Relaxed structures: Pb2HfTiO6

The crystal structure of Pb2HfTiO6 was changed from Imm2 to R3m or P4mm. The composition was held, and the atoms and the lattice relaxed within each structure's symmetry.

Pb2HfTiO6 (Imm2), relaxed in r2SCAN (VASP) (doubtful):
{"group": "Imm2", "cell": {"a": 5.719, "b": 8.034, "c": 5.78}, "sites": [["Hf", "2b", 0, 0.5, 0.4896], ["O", "4c", 0.234, 0, 0.2131], ["O", "4c", 0.2496, 0.5, 0.205], ["O", "4d", 0, 0.244, 0.4519], ["Pb", "4d", 0, 0.2432, 0.0313], ["Ti", "2a", 0, 0, 0.4937]]}

Pb2HfTiO6 (Imm2), relaxed in PBE+U (Quantum ESPRESSO):
{"group": "Imm2", "cell": {"a": 5.768, "b": 8.121, "c": 5.845}, "sites": [["Hf", "2b", 0, 0.5, 0.4882], ["O", "4c", 0.2341, 0, 0.2132], ["O", "4c", 0.2497, 0.5, 0.204], ["O", "4d", 0, 0.2438, 0.4522], ["Pb", "4d", 0, 0.2434, 0.0335], ["Ti", "2a", 0, 0, 0.4921]]}

Pb2HfTiO6 (R3m), relaxed in r2SCAN (VASP) (doubtful):
{"group": "R3m", "cell": {"a": 5.705, "c": 14.129}, "sites": [["Hf", "3a", 0, 0, 0.0114], ["O", "9b", 0.1672, 0.3344, 0.5792], ["O", "9b", 0.1753, 0.3507, 0.0831], ["Pb", "3a", 0, 0, 0.2802], ["Pb", "3a", 0, 0, 0.7775], ["Ti", "3a", 0, 0, 0.5119]]}

Pb2HfTiO6 (R3m), relaxed in PBE+U (Quantum ESPRESSO):
{"group": "R3m", "cell": {"a": 5.758, "c": 14.298}, "sites": [["Hf", "3a", 0, 0, 0.0109], ["O", "9b", 0.167, 0.3339, 0.5789], ["O", "9b", 0.1753, 0.3506, 0.0831], ["Pb", "3a", 0, 0, 0.2811], ["Pb", "3a", 0, 0, 0.7787], ["Ti", "3a", 0, 0, 0.5112]]}

Pb2HfTiO6 (P4mm), relaxed in PBE+U (Quantum ESPRESSO):
{"group": "P4mm", "cell": {"a": 5.704, "c": 4.284}, "sites": [["Hf", "1b", 0.5, 0.5, 0.5614], ["O", "1a", 0, 0, 0.1301], ["O", "1b", 0.5, 0.5, 0.0939], ["O", "4d", 0.243, 0.243, 0.6294], ["Pb", "2c", 0, 0.5, 0.9959], ["Ti", "1a", 0, 0, 0.5441]]}
